Relaxed structures: H4FeNBr3

In H4FeNBr3, one N atom in 4 was replaced by C, P or S. All runs used one cell of 36 atoms, in which the atoms and the lattice relaxed.

H4FeNBr3 (P63), spin-polarized, relaxed in r2SCAN:
{"group": "P6_3", "cell": {"a": 7.529, "c": 6.279}, "sites": [["Br", "6c", 0.1132, 0.3199, 0.542], ["Fe", "2a", 0, 0, 0.2893], ["H", "2b", "1/3", "2/3", 0.822], ["H", "6c", 0.2056, 0.6711, 0.0364], ["N", "2b", "1/3", "2/3", 0.985]]}

H4FeNBr3 (P63), spin-polarized, relaxed in PBEsol:
{"group": "P6_3", "cell": {"a": 7.451, "c": 6.025}, "sites": [["Br", "6c", 0.1089, 0.3203, 0.0407], ["Fe", "2a", 0, 0, 0.2889], ["H", "2b", "1/3", "2/3", 0.3145], ["H", "6c", 0.2027, 0.6725, 0.5398], ["N", "2b", "1/3", "2/3", 0.4866]]}

H4FeNBr3 (P63), spin-polarized, relaxed in r2SCAN+rVV10:
{"group": "P6_3", "cell": {"a": 7.394, "c": 6.165}, "sites": [["Br", "6c", 0.1274, 0.799, 0.4705], ["Fe", "2a", 0, 0, 0.2228], ["H", "2b", "1/3", "2/3", 0.1712], ["H", "6c", 0.2012, 0.5342, 0.9526], ["N", "2b", "1/3", "2/3", 0.005]]}

C substituting for N in H4FeNBr3 (P63), 1 in 4, spin-polarized, relaxed in r2SCAN:
36
Lattice="7.5941 0 0 -3.797 6.5767 0 0 0 12.3677" pbc="T T T"
Br 5.667 0.827 0.165
Br 1.68 1.255 0.165
C 0 4.384 0.238
Br 4.044 4.494 0.165
H -0.574 3.535 0.595
H 1.023 4.313 0.595
H -0.449 5.306 0.595
Fe 0 0 1.605
H 3.797 2.192 1.869
N 3.797 2.192 2.893
H 3.274 1.366 3.215
H 4.774 2.152 3.215
H 3.343 3.059 3.215
Br -0.341 2.055 3.288
Br 2.187 5.254 3.288
Br -1.847 5.844 3.288
Fe 0 0 4.812
H 0 4.384 4.978
N 0 4.384 6.002
H 0.456 3.519 6.326
H -0.977 4.422 6.326
H 0.521 5.212 6.326
Br 5.61 0.735 6.391
Br 1.628 1.351 6.391
Br 4.153 4.491 6.391
Fe 0 0 7.979
H 3.797 2.192 8.238
N 3.797 2.192 9.261
Br -0.321 2.071 9.465
Br 2.164 5.263 9.465
Br -1.843 5.819 9.465
H 3.285 1.359 9.585
H 4.774 2.166 9.585
H 3.332 3.052 9.585
Fe 0 0 11.054
H 0 4.384 11.518

C substituting for N in H4FeNBr3 (P63), 1 in 4, spin-polarized, relaxed in PBEsol:
36
Lattice="7.5162 0 0 -3.7581 6.5092 0 0 0 12.1064" pbc="T T T"
Br 5.575 0.812 0.183
Br 1.674 1.275 0.183
C 0 4.339 0.235
Br 4.026 4.422 0.183
H -0.553 3.462 0.598
H 1.036 4.299 0.598
H -0.483 5.257 0.598
Fe 0 0 1.512
H 3.758 2.17 1.819
N 3.758 2.17 2.855
H 3.197 1.346 3.174
H 4.752 2.096 3.174
H 3.325 3.068 3.174
Br -0.396 1.968 3.263
Br 2.252 5.183 3.263
Br -1.856 5.868 3.263
H 0 4.339 4.78
Fe 0 0 4.915
N 0 4.339 5.817
H 0.475 3.467 6.143
H -0.993 4.364 6.143
H 0.518 5.187 6.143
Br 5.469 0.707 6.261
Br 1.636 1.42 6.261
Br 4.17 4.383 6.261
Fe 0 0 7.625
H 3.758 2.17 8.027
N 3.758 2.17 9.062
Br -0.376 1.98 9.253
Br 2.231 5.194 9.253
Br -1.855 5.845 9.253
H 3.202 1.342 9.379
H 4.753 2.102 9.379
H 3.319 3.065 9.379
Fe 0 0 10.926
H 0 4.339 11.242

C substituting for N in H4FeNBr3 (P63), 1 in 4, spin-polarized, relaxed in HSE06:
36
Lattice="7.8183 0 0 -3.9091 6.7708 0 0 0 12.8536" pbc="T T T"
Br 5.895 0.72 0.235
Br 1.585 1.305 0.235
Br 4.247 4.745 0.235
C 0 4.514 0.372
H -0.566 3.659 0.732
H 1.024 4.451 0.732
H -0.457 5.432 0.732
Fe 0 0 1.843
H 3.909 2.257 1.869
N 3.909 2.257 2.89
H 3.342 1.458 3.215
H 4.884 2.165 3.215
H 3.501 3.147 3.215
Br -0.554 2 3.52
Br 2.454 5.291 3.52
Br -1.9 6.251 3.52
H 0 4.514 4.987
Fe 0 0 5.136
N 0 4.514 6.009
H 0.409 3.626 6.338
H -0.973 4.603 6.338
H 0.564 5.312 6.338
Br 5.776 0.52 6.777
Br 1.471 1.509 6.777
Br 4.48 4.742 6.777
Fe 0 0 8.37
H 3.909 2.257 8.411
N 3.909 2.257 9.433
H 3.341 1.463 9.76
H 4.881 2.162 9.76
H 3.505 3.146 9.76
Br -0.495 1.984 10.028
Br 2.438 5.35 10.028
Br -1.943 6.208 10.028
Fe 0 0 11.631
H 0 4.514 12.138

P substituting for N in H4FeNBr3 (P63), 1 in 4, spin-polarized, relaxed in PBEsol:
36
Lattice="7.4697 0 0 -3.7349 6.469 0 0 0 12.0202" pbc="T T T"
P 0 4.313 0.146
Br 1.867 1.092 0.166
Br 5.591 1.071 0.166
Br 3.747 4.306 0.166
H 0.724 3.164 0.576
H -1.356 4.26 0.576
H 0.633 5.514 0.576
Fe 0 0 1.472
H 3.735 2.156 1.984
N 3.735 2.156 3.021
Br -0.301 2.004 3.2
Br 2.15 5.207 3.2
Br -1.849 5.727 3.2
H 3.176 1.333 3.34
H 4.727 2.084 3.34
H 3.301 3.052 3.34
H 0 4.313 4.803
Fe 0 0 4.89
N 0 4.313 5.84
Br 5.418 0.769 6.178
Br 1.692 1.393 6.178
H 0.496 3.452 6.164
H -0.993 4.313 6.164
Br 4.095 4.307 6.178
H 0.497 5.173 6.164
Fe 0 0 7.473
H 3.735 2.156 7.918
N 3.735 2.156 8.954
Br -0.301 2 9.164
Br 2.154 5.208 9.164
Br -1.852 5.73 9.164
H 3.182 1.328 9.271
H 4.729 2.091 9.271
H 3.294 3.05 9.271
H 0 4.313 10.747
Fe 0 0 10.841

S substituting for N in H4FeNBr3 (P63), 1 in 4, spin-polarized, relaxed in r2SCAN (doubtful: two programs disagree under PBEsol):
36
Lattice="7.6116 0 0 -3.8058 6.5918 0 0 0 12.3609" pbc="T T T"
Br 5.579 0.644 0.233
Br 1.574 1.438 0.233
S 0 4.395 0.23
Br 4.264 4.509 0.233
H 0.776 2.921 0.307
H -1.664 4.46 0.307
H 0.889 5.803 0.307
Fe 0 0 1.946
H 3.806 2.197 2.179
N 3.806 2.197 3.201
Br -0.407 2.127 3.343
Br 2.167 5.175 3.343
Br -1.76 5.881 3.343
H 3.283 1.369 3.523
H 4.784 2.159 3.523
H 3.35 3.064 3.523
Fe 0 0 4.832
H 0 4.395 5.108
N 0 4.395 6.13
Br 5.624 0.683 6.415
Br 1.585 1.38 6.415
Br 4.208 4.529 6.415
H 0.432 3.515 6.451
H -0.977 4.46 6.451
H 0.545 5.208 6.451
H 3.806 2.197 7.958
Fe 0 0 8.088
N 3.806 2.197 8.981
H 3.339 1.335 9.302
H 4.786 2.224 9.302
H 3.293 3.033 9.302
Br -0.458 2.244 9.472
Br 2.092 5.073 9.472
Br -1.634 5.867 9.472
Fe 0 0 10.398
H 0 4.395 11.24

S substituting for N in H4FeNBr3 (P63), 1 in 4, spin-polarized, relaxed in PBEsol (doubtful: two programs disagree under PBEsol):
36
Lattice="7.5372 0 0 -3.7686 6.5274 0 0 0 11.9775" pbc="T T T"
S 0 4.352 0.231
Br 5.587 0.634 0.258
Br 1.524 1.372 0.258
H 0.748 2.876 0.318
H -1.651 4.442 0.318
Br 4.194 4.521 0.258
H 0.904 5.737 0.318
H 3.769 2.176 1.974
Fe 0 0 2.144
N 3.769 2.176 3.008
Br -0.449 2.192 3.237
Br 2.094 5.042 3.237
Br -1.645 5.82 3.237
H 3.263 1.316 3.328
H 4.766 2.168 3.328
H 3.277 3.043 3.328
Fe 0 0 4.546
H 0 4.352 4.938
N 0 4.352 5.973
Br 5.593 0.629 6.218
Br 1.517 1.369 6.218
Br 4.196 4.529 6.218
H 0.428 3.449 6.288
H -0.995 4.432 6.288
H 0.568 5.173 6.288
H 3.769 2.176 7.63
Fe 0 0 7.868
N 3.769 2.176 8.667
H 3.273 1.312 8.989
H 4.764 2.179 8.989
H 3.268 3.037 8.989
Br -0.468 2.188 9.213
Br 2.108 5.028 9.213
Br -1.639 5.839 9.213
Fe 0 0 10.255
H 0 4.352 10.837

S substituting for N in H4FeNBr3 (P63), 1 in 4, spin-polarized, relaxed in r2SCAN+rVV10:
36
Lattice="7.4892 0 0 -3.7446 6.4858 0 0 0 12.0045" pbc="T T T"
Br 5.49 0.693 0.175
Br 1.6 1.385 0.175
S 0 4.324 0.189
Br 4.144 4.408 0.175
H 0.789 2.875 0.263
H -1.65 4.365 0.263
H 0.861 5.732 0.263
Fe 0 0 2.008
H 3.745 2.162 2.173
Br -0.362 2.209 3.176
N 3.745 2.162 3.196
Br 2.013 5.068 3.176
Br -1.651 5.695 3.176
H 3.268 1.308 3.522
H 4.722 2.176 3.522
H 3.243 3.001 3.522
Fe 0 0 4.493
H 0 4.324 5.009
N 0 4.324 6.033
Br 5.536 0.739 6.15
Br 1.617 1.322 6.15
Br 4.082 4.425 6.15
H 0.446 3.451 6.352
H -0.979 4.375 6.352
H 0.533 5.146 6.352
H 3.745 2.162 7.739
Fe 0 0 7.815
N 3.745 2.162 8.764
H 3.297 1.289 9.084
Br -0.391 2.229 9.141
H 4.724 2.211 9.084
H 3.213 2.986 9.084
Br 2.01 5.033 9.141
Br -1.619 5.71 9.141
Fe 0 0 10.186
H 0 4.324 10.841
